Relaxed structures: V2W5

Films of V2W5 with (001) faces were cut to different thicknesses. Each has the bulk's composition, and bare surfaces. Indices refer to the conventional cell of the ordered crystal (C2/m). On the cubic axes of the simpler crystal in which V and W aren't told apart, (001) is of the type {310}. The in-plane lattice was held at the bulk's, and all atoms relaxed.

The (001) surface of V2W5 (C2/m), 6.9 Å film, relaxed in r2SCAN:
7
Lattice="5.1634 0.0005 0 -0.9397 2.9694 0 0 0 18.9072" pbc="T T F"
W 2.425 2.401 6.67
V 4.619 1.462 7.482
W 1.866 0.59 8.422
W 3.292 2.675 9.454
W 0.494 1.79 10.485
V 2.905 0.919 11.426
W 4.158 2.949 12.237

The (001) surface of V2W5 (C2/m), 6.9 Å film, relaxed in PBEsol:
7
Lattice="5.1354 -0.0001 0 -0.9349 2.9544 0 0 0 18.9072" pbc="T T F"
W 2.424 2.392 6.681
V 4.601 1.456 7.489
W 1.852 0.586 8.432
W 3.274 2.661 9.454
W 0.495 1.782 10.476
V 2.881 0.912 11.418
W 4.124 2.93 12.226

The (001) surface of V2W5 (C2/m), 13.7 Å film, relaxed in r2SCAN:
14
Lattice="5.1634 0.0005 0 -0.9397 2.9694 0 0 0 25.7628" pbc="T T F"
W 2.477 2.417 6.635
V 4.644 1.469 7.462
W 1.884 0.596 8.412
W 3.294 2.676 9.448
W 0.487 1.788 10.424
V 2.83 0.895 11.415
W 4.217 2.968 12.409
W 1.435 2.087 13.354
V 3.762 1.19 14.348
W 0.941 0.298 15.338
W 2.358 2.379 16.315
W -0.456 1.489 17.35
V 1.948 0.616 18.301
W 3.175 2.638 19.127

The (001) surface of V2W5 (C2/m), 13.7 Å film, relaxed in PBEsol:
14
Lattice="5.1354 -0.0001 0 -0.9349 2.9544 0 0 0 25.7628" pbc="T T F"
W 2.467 2.406 6.666
V 4.623 1.463 7.493
W 1.873 0.593 8.437
W 3.28 2.663 9.464
W 0.492 1.781 10.441
V 2.818 0.892 11.424
W 4.191 2.952 12.411
W 1.429 2.077 13.351
V 3.738 1.183 14.339
W 0.928 0.294 15.322
W 2.341 2.366 16.299
W -0.453 1.482 17.326
V 1.932 0.611 18.27
W 3.154 2.623 19.097

The (001) surface of V2W5 (C2/m), 20.6 Å film, relaxed in r2SCAN:
21
Lattice="5.1634 0.0005 0 -0.9397 2.9694 0 0 0 32.6185" pbc="T T F"
W 2.467 2.414 6.617
V 4.638 1.468 7.448
W 1.879 0.595 8.392
W 3.293 2.676 9.429
W 0.489 1.788 10.41
V 2.829 0.895 11.39
W 4.217 2.968 12.389
W 1.436 2.088 13.338
V 3.76 1.19 14.327
W 0.95 0.3 15.32
W 2.36 2.38 16.309
W -0.453 1.49 17.298
V 1.899 0.601 18.291
W 3.284 2.673 19.28
W 0.503 1.793 20.23
V 2.831 0.896 21.229
W 0.007 0.002 22.208
W 1.427 2.085 23.19
W 3.78 1.196 24.226
V 1.022 0.323 25.17
W 2.252 2.346 26.002

The (001) surface of V2W5 (C2/m), 20.6 Å film, relaxed in PBEsol:
21
Lattice="5.1354 -0.0001 0 -0.9349 2.9544 0 0 0 32.6185" pbc="T T F"
W 2.462 2.404 6.662
V 4.62 1.462 7.494
W 1.87 0.592 8.432
W 3.28 2.663 9.461
W 0.495 1.782 10.441
V 2.82 0.892 11.416
W 4.194 2.952 12.408
W 1.434 2.079 13.352
V 3.741 1.184 14.337
W 0.942 0.298 15.322
W 2.347 2.368 16.309
W -0.449 1.483 17.296
V 1.887 0.597 18.281
W 3.26 2.657 19.266
W 0.5 1.783 20.211
V 2.809 0.889 21.202
W 4.199 2.954 22.177
W 1.414 2.073 23.158
W 3.758 1.189 24.186
V 1.008 0.319 25.124
W 2.232 2.331 25.957
